Relaxed structures: SnTaVS6

Sheets with different numbers of (0001) layers were taken from layered SnTaVS6, stacked as in the bulk. Each sheet stands free in vacuum, and its atoms and in-plane lattice relaxed.

A sheet of SnTaVS6 (P312), 1 layer, spin-polarized, relaxed in PBE+D3(BJ) (VASP):
9
Lattice="6.0857 0 0 -3.0429 5.2704 0 0 0 15.8499" pbc="T T F"
S 4.085 0.119 6.488
S 1.103 1.673 6.488
S 3.94 3.478 6.488
Ta 0 0 7.925
V 3.043 1.757 7.925
Sn 0 3.514 7.925
S 2.001 0.119 9.362
S 4.982 1.673 9.362
S 2.145 3.478 9.362

A sheet of SnTaVS6 (P312), 2 layers, spin-polarized, relaxed in PBE+D3(BJ) (VASP) (doubtful: the cells may differ in a second way, such as a distortion that only some of them made, so their differences needn't come from the stated change):
18
Lattice="6.1093 0 0 -3.0547 5.2909 0 0 0 21.3775" pbc="T T F"
S 4.065 0.109 6.493
S 1.117 1.716 6.493
S 3.982 3.466 6.493
Ta 0 0 7.739
V 3.055 1.764 8.024
Sn 0 3.527 8.017
S 1.964 0.151 9.343
S 4.996 1.625 9.343
S 2.204 3.514 9.343
S 4.145 0.151 12.035
S 1.113 1.625 12.035
S 3.905 3.514 12.035
V 3.055 1.764 13.354
Sn 0 3.527 13.36
Ta 0 0 13.638
S 2.044 0.109 14.885
S 4.993 1.716 14.885
S 2.127 3.466 14.885
